TaPBr (P-3m1)

The starting structure is that of TaSe2 (P6_3/mmc), with Se replaced by equal parts of P and Br in one ordered arrangement.

We optimised the atoms and lattice with plane-wave PBE+D3(BJ) in VASP, keeping the symmetry. For comparison we relaxed it with LDA (GPAW).

Computing times, on virtual CPUs of a shared server
Method | k-points | One run
PBE+D3(BJ) (VASP) | 12×12×2 | not given
LDA (GPAW) | 12×12×2 | 88 s on 4 CPUs
r2SCAN+rVV10 (VASP) | 12×12×2 | not given
One run is the wall time to compute the 12-atom cell from scratch, at fixed geometry with those k-points, plus any analysis of its bands, orbitals and charges, which differs between methods.

A machine-learned potential finds that this structure, once disturbed, distorts and gains at least 92 meV per atom. The density of states is a broadened average over interpolated bands, and can be 20% or more from the value at the Fermi level itself. The formation energy's elemental references include the Br2 molecule and orthorhombic P.

Property | Method and value
Formation energy (eV/atom) | PBE+D3(BJ) gives −0.532, LDA gives −0.646
Volume per atom (Å³) | PBE+D3(BJ) gives 18.96, LDA gives 18.60
Density of states within 0.4 eV of E_F (states/eV per atom) | PBE+D3(BJ) gives 0.43, LDA gives 0.42

It has no band gap in PBE+D3(BJ), and the states at the Fermi level are mainly Ta d.

data_TaPBr
_symmetry_space_group_name_H-M 'P-3m1'
_symmetry_Int_Tables_number 164
_cell_length_a 3.266
_cell_length_b 3.266
_cell_length_c 24.624
_cell_angle_alpha 90
_cell_angle_beta 90
_cell_angle_gamma 120
loop_
_atom_site_label
_atom_site_fract_x
_atom_site_fract_y
_atom_site_fract_z
P1 0.3333 0.6667 0.0679
P2 0.6667 0.3333 0.1479
Br1 0.3333 0.6667 0.4226
Br2 0.6667 0.3333 0.2899
Ta1 0 0 0
Ta2 0 0 0.5
Ta3 0 0 0.2127